Trigonal C5Bi4 from first principles

This crystal was built from C5N4 (R3c) by replacing N by Bi.

The geometry is from r2SCAN+D3(BJ) (our DFT code, 500 eV cutoff) under symmetry constraints. Values from rVV10 (our DFT code) follow a separate relaxation.

Computing times, on virtual CPUs of a shared Intel Xeon server
Method | k-points | One run
r2SCAN+D3(BJ) (our DFT code) | 4×4×4 | 2.9 min on 1 CPU
rVV10 (our DFT code) | 4×4×4 | 85 s on 1 CPU
TM (VASP) | 4×4×4 | not given
r2SCAN (our DFT code) | 4×4×4 | 2.6 min on 2 CPUs
HSE06+D3(BJ) (VASP) | 2×2×2 | not given
One run is the wall time to compute the 18-atom cell from scratch, at fixed geometry with those k-points, plus any analysis of its bands, orbitals and charges, which differs between methods.

An atom moved by 1.0 Å as the cell relaxed, so its bonds may not be those that it was built with. The formation energy's elemental references include diamond-cubic C. The density of states is a broadened average over interpolated bands, and can be 20% or more from the value at the Fermi level itself.

The crystal is trigonal (R3c). Its primitive cell in fractional coordinates:
a, b, c = 7.075, 7.075, 7.075 Å; α, β, γ = 77.68°, 77.68°, 77.68°
C 0.0311 0.0311 0.0311
C 0.5311 0.5311 0.5311
C 0.1343 0.1343 0.1343
C 0.6343 0.6343 0.6343
C 0.0907 0.3593 0.0733
C 0.0733 0.0907 0.3593
C 0.3593 0.0733 0.0907
C 0.5733 0.8593 0.5907
C 0.8593 0.5907 0.5733
C 0.5907 0.5733 0.8593
Bi 0.3123 0.3123 0.3123
Bi 0.8123 0.8123 0.8123
Bi 0.8131 0.264 0.5583
Bi 0.5583 0.8131 0.264
Bi 0.264 0.5583 0.8131
Bi 0.0583 0.764 0.3131
Bi 0.764 0.3131 0.0583
Bi 0.3131 0.0583 0.764

At 0 K, r2SCAN+D3(BJ) finds no imaginary vibration at the zone centre. In r2SCAN+D3(BJ) it is unstable against its elements.

Property | Method and value
Formation energy (eV/atom) | r2SCAN+D3(BJ) gives 1.491, rVV10 gives 1.412
Volume per atom (Å³) | r2SCAN+D3(BJ) gives 18.49, rVV10 gives 19.31
Bulk modulus (GPa) | rVV10 gives 44
Density of states within 0.4 eV of E_F (states/eV per atom) | r2SCAN+D3(BJ) gives 0.20, rVV10 gives 0.35

It has no band gap in r2SCAN+D3(BJ), and the states at the Fermi level are mainly Bi p and C p.